Relaxed structures: CuGeP2

Biaxial strain was applied to CuGeP2 in the (001) plane. Positive strain is tensile. The atoms and the rest of the lattice relaxed, so that the only stress is the imposed one.

CuGeP2 (I-42d), relaxed in LDA (VASP):
{"group": "I-42d", "cell": {"a": 5.259, "c": 10.415}, "sites": [["Cu", "4a", 0, 0, 0], ["Ge", "4b", 0, 0, 0.5], ["P", "8d", 0.2315, 0.75, 0.125]]}

CuGeP2 (I-42d), relaxed in HSE12 (our DFT code):
{"group": "I-42d", "cell": {"a": 5.384, "c": 10.314}, "sites": [["Cu", "4a", 0, 0, 0], ["Ge", "4b", 0, 0, 0.5], ["P", "8d", 0.2407, 0.75, 0.125]]}

CuGeP2 (I-42d), -1% biaxial strain in the (001) plane, relaxed in r2SCAN (our DFT code):
{"group": "I-42d", "cell": {"a": 5.271, "c": 10.617}, "sites": [["Cu", "4a", 0, 0, 0], ["Ge", "4b", 0, 0, 0.5], ["P", "8d", 0.2343, 0.75, 0.125]]}

CuGeP2 (I-42d), -1% biaxial strain in the (001) plane, relaxed in PBEsol (our DFT code):
{"group": "I-42d", "cell": {"a": 5.241, "c": 10.62}, "sites": [["Cu", "4a", 0, 0, 0], ["Ge", "4b", 0, 0, 0.5], ["P", "8d", 0.231, 0.75, 0.125]]}

CuGeP2 (I-42d), -1% biaxial strain in the (001) plane, relaxed in LDA (VASP):
{"group": "I-42d", "cell": {"a": 5.206, "c": 10.554}, "sites": [["Cu", "4a", 0, 0, 0], ["Ge", "4b", 0, 0, 0.5], ["P", "8d", 0.2307, 0.75, 0.125]]}

CuGeP2 (I-42d), -1% biaxial strain in the (001) plane, relaxed in HSE06 (our DFT code):
{"group": "I-42d", "cell": {"a": 5.312, "c": 10.565}, "sites": [["Cu", "4a", 0, 0, 0], ["Ge", "4b", 0, 0, 0.5], ["P", "8d", 0.2378, 0.75, 0.125]]}

CuGeP2 (I-42d), +1% biaxial strain in the (001) plane, relaxed in r2SCAN (our DFT code):
{"group": "I-42d", "cell": {"a": 5.378, "c": 10.36}, "sites": [["Cu", "4a", 0, 0, 0], ["Ge", "4b", 0, 0, 0.5], ["P", "8d", 0.236, 0.75, 0.125]]}

CuGeP2 (I-42d), +1% biaxial strain in the (001) plane, relaxed in PBEsol (our DFT code):
{"group": "I-42d", "cell": {"a": 5.347, "c": 10.35}, "sites": [["Cu", "4a", 0, 0, 0], ["Ge", "4b", 0, 0, 0.5], ["P", "8d", 0.2326, 0.75, 0.125]]}

CuGeP2 (I-42d), +1% biaxial strain in the (001) plane, relaxed in LDA (VASP):
{"group": "I-42d", "cell": {"a": 5.311, "c": 10.282}, "sites": [["Cu", "4a", 0, 0, 0], ["Ge", "4b", 0, 0, 0.5], ["P", "8d", 0.2322, 0.75, 0.125]]}

CuGeP2 (I-42d), +1% biaxial strain in the (001) plane, relaxed in HSE06 (our DFT code):
{"group": "I-42d", "cell": {"a": 5.419, "c": 10.274}, "sites": [["Cu", "4a", 0, 0, 0], ["Ge", "4b", 0, 0, 0.5], ["P", "8d", 0.2401, 0.75, 0.125]]}

CuGeP2 (I-42d), +2% biaxial strain in the (001) plane, relaxed in r2SCAN (our DFT code):
{"group": "I-42d", "cell": {"a": 5.431, "c": 10.238}, "sites": [["Cu", "4a", 0, 0, 0], ["Ge", "4b", 0, 0, 0.5], ["P", "8d", 0.2368, 0.75, 0.125]]}

CuGeP2 (I-42d), +2% biaxial strain in the (001) plane, relaxed in PBEsol (our DFT code):
{"group": "I-42d", "cell": {"a": 5.4, "c": 10.22}, "sites": [["Cu", "4a", 0, 0, 0], ["Ge", "4b", 0, 0, 0.5], ["P", "8d", 0.2333, 0.75, 0.125]]}

CuGeP2 (I-42d), +2% biaxial strain in the (001) plane, relaxed in LDA (VASP):
{"group": "I-42d", "cell": {"a": 5.364, "c": 10.152}, "sites": [["Cu", "4a", 0, 0, 0], ["Ge", "4b", 0, 0, 0.5], ["P", "8d", 0.2328, 0.75, 0.125]]}

CuGeP2 (I-42d), +2% biaxial strain in the (001) plane, relaxed in HSE06 (our DFT code):
{"group": "I-42d", "cell": {"a": 5.473, "c": 10.144}, "sites": [["Cu", "4a", 0, 0, 0], ["Ge", "4b", 0, 0, 0.5], ["P", "8d", 0.2412, 0.75, 0.125]]}

CuGeP2 (I-42d), +2% biaxial strain in the (001) plane, relaxed in HSE12 (our DFT code):
{"group": "I-42d", "cell": {"a": 5.493, "c": 10.051}, "sites": [["Cu", "4a", 0, 0, 0], ["Ge", "4b", 0, 0, 0.5], ["P", "8d", 0.243, 0.75, 0.125]]}

CuGeP2 (I-42d), +2% biaxial strain in the (001) plane, other dimensions held, relaxed in r2SCAN (our DFT code):
{"group": "I-42d", "cell": {"a": 5.431, "c": 10.487}, "sites": [["Cu", "4a", 0, 0, 0], ["Ge", "4b", 0, 0, 0.5], ["P", "8d", 0.2366, 0.75, 0.125]]}

CuGeP2 (I-42d), +2% biaxial strain in the (001) plane, other dimensions held, relaxed in PBEsol (our DFT code):
{"group": "I-42d", "cell": {"a": 5.4, "c": 10.484}, "sites": [["Cu", "4a", 0, 0, 0], ["Ge", "4b", 0, 0, 0.5], ["P", "8d", 0.2329, 0.75, 0.125]]}

CuGeP2 (I-42d), +2% biaxial strain in the (001) plane, other dimensions held, relaxed in LDA (VASP):
{"group": "I-42d", "cell": {"a": 5.364, "c": 10.417}, "sites": [["Cu", "4a", 0, 0, 0], ["Ge", "4b", 0, 0, 0.5], ["P", "8d", 0.2324, 0.75, 0.125]]}

CuGeP2 (I-42d), +2% biaxial strain in the (001) plane, other dimensions held, relaxed in HSE06 (our DFT code):
{"group": "I-42d", "cell": {"a": 5.473, "c": 10.418}, "sites": [["Cu", "4a", 0, 0, 0], ["Ge", "4b", 0, 0, 0.5], ["P", "8d", 0.2413, 0.75, 0.125]]}
